Relaxed structures: In2Ga4PAs5

One point defect at a time was put into In2Ga4PAs5: As vacancy (site 3 of 5); As vacancy (site 5 of 5); In vacancy (next to 2 As and 2 P). The perfect cell has 36 atoms. Its lattice was held, and the atoms relaxed.

In2Ga4PAs5 (Cm), relaxed in r2SCAN+D3(BJ)-ATM:
{"group": "Cm", "cell": {"a": 13.483, "b": 4.067, "c": 11.548, "beta": 115.29}, "sites": [["As", "2a", 0.0029, 0.5, 0.8761], ["As", "2a", 0.168, 0, 0.1936], ["As", "2a", 0.1726, 0, 0.7196], ["As", "2a", 0.3293, 0.5, 0.5552], ["As", "2a", 0.3379, 0.5, 0.0414], ["Ga", "2a", 0.0003, 0, 0.9952], ["Ga", "2a", 0.17, 0.5, 0.839], ["Ga", "2a", 0.3351, 0, 0.6766], ["Ga", "2a", 0.336, 0, 0.1619], ["In", "2a", 0.1622, 0.5, 0.3299], ["In", "2a", 0.4973, 0.5, 0.4985], ["P", "2a", 0.4884, 0, 0.3631]]}

A neutral As vacancy (site 3 of 5) in In2Ga4PAs5 (Cm), 36-atom cell, spin-polarized, relaxed in r2SCAN:
35
Lattice="6.767 6.1239 -0.0116 -6.767 6.1239 0.0116 -4.9394 0 10.4899" pbc="T T T"
Ga 0.477 4.083 0.008
Ga 6.699 6.12 0.082
Ga -0.068 8.169 0.094
As -0.588 2.101 1.26
As -0.588 6.064 1.26
As -0.756 10.206 1.298
Ga 3.482 4.083 1.543
Ga -3.051 2.07 1.696
Ga -3.051 6.095 1.696
As 3.042 6.132 2.897
As -3.725 8.157 2.909
As -3.74 4.083 2.958
Ga 0.63 2.015 3.374
Ga 0.63 6.15 3.374
Ga 0.584 10.206 3.385
As 0.131 4.083 4.649
As -6.677 6.122 4.685
As 0.09 8.167 4.673
In -2.464 8.178 5.247
In -2.464 12.235 5.247
In -2.427 4.083 5.267
P -3.03 2.043 6.691
P -3.03 6.122 6.691
P -2.985 10.206 6.703
In -5.517 10.206 7.035
In -5.556 2.07 7.056
In -5.556 6.095 7.056
As 0.473 6.107 8.478
As -6.294 8.182 8.49
As -6.155 4.083 8.576
Ga -8.619 4.083 8.801
Ga -1.95 6.243 8.761
Ga -8.717 8.046 8.773
As -9.332 6.087 10.1
As -2.565 8.202 10.088

A neutral As vacancy (site 3 of 5) in In2Ga4PAs5 (Cm), 36-atom cell, spin-polarized, relaxed in PBEsol:
35
Lattice="6.7523 6.1101 -0.008 -6.7523 6.1101 0.008 -4.9231 0 10.4529" pbc="T T T"
Ga 0.583 4.073 0.03
Ga 6.679 6.103 0.093
Ga -0.074 8.153 0.101
As -0.574 2.112 1.246
As -0.574 6.035 1.246
As -0.797 10.183 1.29
Ga 3.406 4.073 1.485
Ga -3.037 2.071 1.688
Ga -3.037 6.076 1.688
As -3.743 4.073 2.948
As 3.043 6.117 2.883
As -3.71 8.14 2.891
Ga 0.633 6.145 3.364
Ga -6.12 8.112 3.372
Ga 0.561 10.183 3.367
As 0.139 4.073 4.632
As -6.666 6.105 4.673
As 0.086 8.152 4.665
In -2.42 4.073 5.245
In -2.462 8.163 5.229
In -2.462 12.204 5.229
P -3.03 2.04 6.66
P -3.03 6.107 6.66
P -2.968 10.183 6.682
In -5.547 2.082 7.038
In -5.547 6.065 7.038
In -5.496 10.183 7.009
As 0.477 6.094 8.448
As -6.275 8.163 8.456
As -6.102 4.073 8.595
Ga -1.945 6.221 8.728
Ga -8.698 8.036 8.736
Ga -8.576 4.073 8.768
As -9.309 6.073 10.064
As -2.557 8.184 10.056

A neutral As vacancy (site 3 of 5) in In2Ga4PAs5 (Cm), 36-atom cell, spin-polarized, relaxed in r2SCAN+D3(BJ)-ATM:
35
Lattice="6.7417 6.1003 -0.0098 -6.7417 6.1003 0.0098 -4.9182 0 10.448" pbc="T T T"
Ga 6.679 6.123 0.035
Ga -0.063 8.111 0.045
As -0.538 2.15 1.169
As -0.538 5.984 1.169
As -0.615 10.167 1.289
Ga -2.999 2.094 1.609
Ga -2.999 6.039 1.609
Ga -2.904 10.167 2.028
As -3.674 4.067 2.934
As 3.039 6.163 2.896
As -3.702 8.071 2.906
Ga 0.603 2.057 3.32
Ga 0.603 6.077 3.32
Ga -6.082 4.067 3.405
As -6.648 6.126 4.619
As 0.094 8.108 4.609
As 0.122 4.067 4.658
In -2.449 4.067 5.274
In -9.18 6.118 5.276
In -2.438 8.116 5.267
P -3.041 2.035 6.695
P -3.041 6.098 6.695
P -2.99 10.167 6.662
In -5.571 6.144 7.003
In 1.17 8.09 6.993
In -5.512 10.167 7.062
As -6.168 4.067 8.425
As 0.355 6.064 8.475
As -6.387 8.17 8.485
Ga -8.603 4.067 8.751
Ga -2.133 2.146 8.892
Ga -2.133 5.988 8.892
As -9.3 6.073 10.019
As -2.558 8.161 10.009
Ga -4.371 4.067 10.18

A neutral As vacancy (site 5 of 5) in In2Ga4PAs5 (Cm), 36-atom cell, spin-polarized, relaxed in r2SCAN:
35
Lattice="6.767 6.1239 -0.0116 -6.767 6.1239 0.0116 -4.9394 0 10.4899" pbc="T T T"
Ga -0.042 4.083 0.024
Ga -0.036 8.203 0.046
Ga -0.036 12.21 0.046
As -0.693 2.037 1.283
As -0.693 6.129 1.283
As -0.64 10.206 1.356
Ga 3.64 4.083 1.697
Ga -3.139 6.094 1.721
Ga 3.628 8.195 1.709
As 2.99 6.109 2.973
As -3.777 8.18 2.984
As -3.569 4.083 3.088
Ga 0.563 1.947 3.372
Ga -6.031 4.083 3.439
Ga 0.563 6.218 3.372
As -6.687 6.091 4.722
As 0.08 8.198 4.71
In -1.744 4.083 5.246
In -9.256 6.115 5.323
In -2.489 8.174 5.312
P -2.897 2.127 6.63
P -2.897 6.038 6.63
P -3.211 10.206 6.661
In 0.939 4.083 6.82
In -5.422 2.075 7.033
In -5.422 6.09 7.033
As -6.312 4.083 8.441
As 0.527 6.136 8.428
As -6.24 8.153 8.439
Ga -2.02 10.206 8.749
Ga -1.906 6.155 8.769
Ga -8.673 8.135 8.78
As -2.528 4.083 10.033
As -9.326 6.116 10.074
As -2.559 8.173 10.062

A neutral As vacancy (site 5 of 5) in In2Ga4PAs5 (Cm), 36-atom cell, spin-polarized, relaxed in PBEsol:
35
Lattice="6.7523 6.1101 -0.008 -6.7523 6.1101 0.008 -4.9231 0 10.4529" pbc="T T T"
Ga -0.045 4.073 0.027
Ga -0.034 8.183 0.05
Ga -0.034 12.184 0.05
As -0.698 2.033 1.287
As -0.698 6.114 1.287
As -0.639 10.183 1.355
Ga 3.631 4.073 1.7
Ga -3.141 6.085 1.716
Ga 3.611 8.172 1.708
As 2.974 6.091 2.975
As -3.779 8.166 2.983
As -3.557 4.073 3.082
Ga 0.542 1.981 3.394
Ga -6.016 4.073 3.427
Ga 0.542 6.166 3.394
As -6.673 6.08 4.709
As 0.079 8.177 4.701
In -1.707 4.073 5.191
In -9.234 6.104 5.305
In -2.482 8.153 5.297
P -2.876 2.141 6.587
P -2.876 6.006 6.587
P -3.201 10.183 6.634
In 0.953 4.073 6.786
In -5.394 2.077 7.002
In -5.394 6.069 7.002
As -6.294 4.073 8.409
As 0.538 6.124 8.391
As -6.214 8.133 8.399
Ga -1.896 2.01 8.726
Ga -1.896 6.137 8.726
Ga -2.013 10.183 8.715
As -2.514 4.073 9.997
As -9.3 6.107 10.03
As -2.548 8.15 10.022

A neutral As vacancy (site 5 of 5) in In2Ga4PAs5 (Cm), 36-atom cell, spin-polarized, relaxed in r2SCAN+D3(BJ)-ATM:
35
Lattice="6.7417 6.1003 -0.0098 -6.7417 6.1003 0.0098 -4.9182 0 10.448" pbc="T T T"
Ga -0.046 4.067 0.028
Ga -0.036 8.17 0.048
Ga -0.036 12.164 0.048
As -0.694 2.029 1.284
As -0.694 6.105 1.284
As -0.639 10.167 1.352
Ga 3.625 4.067 1.694
Ga -3.133 6.075 1.713
Ga 3.609 8.159 1.704
As 2.97 6.082 2.966
As -3.772 8.152 2.976
As -3.554 4.067 3.074
Ga 0.547 1.962 3.378
Ga -6.007 4.067 3.424
Ga 0.547 6.172 3.378
As -6.661 6.068 4.702
As 0.081 8.166 4.692
In -1.709 4.067 5.196
In -9.22 6.093 5.299
In -2.478 8.141 5.289
P -2.875 2.131 6.593
P -2.875 6.003 6.593
P -3.194 10.167 6.636
In 0.947 4.067 6.792
In -5.393 2.072 7
In -5.393 6.062 7
As -6.287 4.067 8.409
As 0.53 6.115 8.393
As -6.212 8.119 8.403
Ga -1.897 2.006 8.73
Ga -1.897 6.128 8.73
Ga -2.01 10.167 8.716
As -2.517 4.067 9.995
As -9.29 6.095 10.03
As -2.548 8.139 10.02

A neutral In vacancy (next to 2 As and 2 P) in In2Ga4PAs5 (Cm), 36-atom cell, relaxed in r2SCAN:
35
Lattice="6.767 6.1239 -0.0116 -6.767 6.1239 0.0116 -4.9394 0 10.4899" pbc="T T T"
Ga -0.04 4.083 0.034
Ga -0.018 8.178 0.038
Ga -0.018 12.234 0.038
As -0.654 2.024 1.29
As -0.654 6.141 1.29
As -0.619 10.206 1.326
Ga 3.678 4.083 1.727
Ga -3.105 6.102 1.725
Ga 3.662 8.187 1.714
As -3.588 4.083 3.042
As 3.038 6.122 2.975
As -3.729 8.167 2.986
Ga 0.589 2.089 3.424
Ga -6.034 4.083 3.445
Ga 0.589 6.076 3.424
As -0.217 4.083 4.63
As -6.647 6.13 4.684
As 0.12 8.159 4.673
In -2.442 0.091 5.32
In -2.442 8.074 5.32
P -2.912 2.231 6.626
P -2.912 5.934 6.626
P -3.052 10.206 6.654
In 1.151 4.083 6.893
In -5.395 2.05 7.011
In -5.395 6.115 7.011
As -6.272 4.083 8.433
As 0.519 6.117 8.436
As -6.248 8.172 8.447
Ga -1.935 2.051 8.741
Ga -1.935 6.114 8.741
Ga -1.95 10.206 8.755
As -2.522 4.083 10.076
As -9.303 6.118 10.062
As -2.536 8.171 10.05

A neutral In vacancy (next to 2 As and 2 P) in In2Ga4PAs5 (Cm), 36-atom cell, relaxed in PBEsol:
35
Lattice="6.7523 6.1101 -0.008 -6.7523 6.1101 0.008 -4.9231 0 10.4529" pbc="T T T"
Ga -0.037 4.073 0.032
Ga -0.015 8.16 0.037
Ga -0.015 12.207 0.037
As -0.663 2.02 1.29
As -0.663 6.127 1.29
As -0.613 10.183 1.327
Ga 3.671 4.073 1.729
Ga -3.116 6.068 1.736
Ga 3.637 8.189 1.728
As 3.023 6.109 2.977
As -3.729 8.148 2.985
As -3.528 4.073 3.129
Ga 0.572 2.1 3.43
Ga -5.998 4.073 3.43
Ga 0.572 6.047 3.43
As -0.309 4.073 4.641
As -6.633 6.116 4.669
As 0.119 8.141 4.661
In -2.443 0.101 5.314
In -2.443 8.046 5.314
P -2.867 2.295 6.549
P -2.867 5.852 6.549
P -3.05 10.183 6.621
In 1.148 4.073 6.853
In -5.344 2.047 6.969
In -5.344 6.1 6.969
As -6.247 4.073 8.39
As 0.528 6.109 8.398
As -6.224 8.148 8.406
Ga -1.932 2.042 8.686
Ga -1.932 6.105 8.686
Ga -1.945 10.183 8.719
As -2.503 4.073 10.033
As -9.273 6.107 10.023
As -2.52 8.149 10.015

A neutral In vacancy (next to 2 As and 2 P) in In2Ga4PAs5 (Cm), 36-atom cell, relaxed in r2SCAN+D3(BJ)-ATM:
35
Lattice="6.7417 6.1003 -0.0098 -6.7417 6.1003 0.0098 -4.9182 0 10.448" pbc="T T T"
Ga -0.04 4.067 0.034
Ga -0.017 8.146 0.038
Ga -0.017 12.188 0.038
As -0.654 2.016 1.286
As -0.654 6.117 1.286
As -0.615 10.167 1.322
Ga 3.666 4.067 1.722
Ga -3.097 6.076 1.722
Ga 3.645 8.158 1.712
As 3.024 6.097 2.966
As -3.718 8.137 2.976
As -3.561 4.067 3.051
Ga 0.582 2.084 3.413
Ga -6.003 4.067 3.429
Ga 0.582 6.05 3.413
As -0.24 4.067 4.617
As -6.62 6.105 4.664
As 0.121 8.129 4.654
In -2.433 0.095 5.301
In -2.433 8.039 5.301
P -2.887 2.246 6.585
P -2.887 5.888 6.585
P -3.042 10.167 6.625
In 1.143 4.067 6.863
In -5.364 2.045 6.978
In -5.364 6.089 6.978
As -6.247 4.067 8.398
As 0.521 6.097 8.402
As -6.22 8.137 8.412
Ga -1.926 2.044 8.702
Ga -1.926 6.09 8.702
Ga -1.943 10.167 8.721
As -2.509 4.067 10.036
As -9.266 6.096 10.021
As -2.524 8.138 10.011
